Relaxed structures: ZrSiS

Films of ZrSiS with (100) faces were cut to different thicknesses. Each has the bulk's composition, and bare surfaces. The in-plane lattice was held at the bulk's, and all atoms relaxed.

ZrSiS (P4/nmm), relaxed in LDA (GPAW):
{"group": "P4/nmm", "origin": 2, "cell": {"a": 3.492, "c": 7.981}, "sites": [["S", "2c", 0.25, 0.25, 0.3796], ["Si", "2a", 0.25, 0.75, 0], ["Zr", "2c", 0.25, 0.25, 0.7289]]}

The (100) surface of ZrSiS (P4/nmm), 5.3 Å film, relaxed in LDA (GPAW):
9
Lattice="3.4916 0 0 0 7.9807 0 0 0 16.5016" pbc="T T F"
S 0 3.131 6.492
Si 1.746 7.878 6.532
Zr 0 5.735 6.63
Zr 1.746 2.335 8.251
S 1.746 4.966 8.251
Si 0 7.964 8.251
Zr 0 5.735 9.872
S 0 3.131 10.009
Si 1.746 7.878 9.97

The (100) surface of ZrSiS (P4/nmm), 7.0 Å film, relaxed in LDA (GPAW):
12
Lattice="3.4916 0 0 0 7.9807 0 0 0 18.2524" pbc="T T F"
S 0 3.163 6.277
Si 1.746 7.771 6.505
Zr 0 5.648 6.855
Zr 1.746 2.271 7.964
Si 0 0.022 8.16
S 1.746 4.978 8.495
S 0 3.002 9.758
Si 1.746 7.959 10.093
Zr 0 5.71 10.288
Zr 1.746 2.332 11.397
Si 0 0.209 11.747
S 1.746 4.818 11.976

The (100) surface of ZrSiS (P4/nmm), 8.8 Å film, relaxed in LDA (GPAW):
15
Lattice="3.4916 0 0 0 7.9807 0 0 0 20.0032" pbc="T T F"
S 0 3.135 6.426
Si 1.746 7.833 6.47
Zr 0 5.704 6.713
Zr 1.746 2.263 8.149
Si 0 0.026 8.169
S 1.746 4.934 8.348
Si 1.746 0.081 10.002
S 0 3.016 10.002
Zr 0 5.847 10.002
S 1.746 4.934 11.655
Si 0 0.026 11.834
Zr 1.746 2.263 11.855
Zr 0 5.704 13.29
Si 1.746 7.833 13.533
S 0 3.135 13.577

The (100) surface of ZrSiS (P4/nmm), 10.5 Å film, relaxed in LDA (GPAW):
18
Lattice="3.4916 0 0 0 7.9807 0 0 0 21.754" pbc="T T F"
S 0 3.085 6.39
Si 1.746 7.74 6.478
Zr 0 5.629 6.766
Zr 1.746 2.203 8.092
Si 0 7.95 8.141
S 1.746 4.895 8.415
S 0 2.996 9.924
Si 1.746 7.974 9.99
Zr 0 5.794 10.097
Zr 1.746 2.187 11.657
Si 0 0.006 11.763
S 1.746 4.985 11.83
S 0 3.086 13.339
Si 1.746 0.031 13.613
Zr 0 5.778 13.662
Zr 1.746 2.352 14.988
Si 0 0.241 15.276
S 1.746 4.896 15.364
